Crystal record: Pb2SnHgTe4 (I4/mmm)

This crystal was modelled from Pb2SnHgTe4 (P4mm; itself made from PbTe by substitution) by rearranging the Hg and Pb atoms into a pattern of space group I4/mmm.

We optimised the atoms and lattice with plane-wave PBEsol, keeping the symmetry. We then ran r2SCAN on the result. For comparison we relaxed it with the machine-learned potential MACE-MPA-0.

Computing times, on virtual CPUs of a shared Intel Xeon (Granite Rapids) server
Method | k-points | One run
PBEsol | 5×5×5 | 3.5 min on 1 CPU
r2SCAN | 5×5×5 | 2.6 min on 2 CPUs
MACE-MPA-0 | n/a | under 1 s on 1 CPU
One run is the wall time to compute the 16-atom cell from scratch, at fixed geometry with those k-points, plus any analysis of its bands, orbitals and charges, which differs between methods.

A machine-learned potential finds that this structure, once disturbed, distorts and gains at least 8 meV per atom. The density of states is a broadened average over interpolated bands, and can be 20% or more from the value at the Fermi level itself. The orbitals' densities at the program's own Fermi level add up to more than the PBEsol density of states. Two such values in three are over 10% too low, and some by half.

data_Pb2SnHgTe4
_symmetry_space_group_name_H-M 'I4/mmm'
_symmetry_Int_Tables_number 139
_cell_length_a 6.31
_cell_length_b 6.31
_cell_length_c 25.136
_cell_angle_alpha 90
_cell_angle_beta 90
_cell_angle_gamma 90
loop_
_atom_site_label
_atom_site_fract_x
_atom_site_fract_y
_atom_site_fract_z
Sn1 0 0.5 0.25
Te1 0 0.5 0.1266
Te2 0 0 0.5
Te3 0 0 0
Te4 0 0 0.2561
Hg1 0 0 0.379
Pb1 0 0 0.128
Pb2 0 0.5 0

Property | Method and value
Formation energy (eV/atom) | PBEsol gives −0.246, MACE-MPA-0 gives −0.289
Volume per atom (Å³) | PBEsol gives 31.28, MACE-MPA-0 gives 33.31
Density of states within 0.4 eV of E_F (states/eV per atom) | PBEsol gives 0.28, r2SCAN gives 0.24

It has no band gap in PBEsol.

At 0 K, MACE-MPA-0 finds it unstable, with imaginary vibration at the zone centre (down to 34i cm⁻¹). In PBEsol another ordering, of space group Imm2, lies 4 meV/atom lower.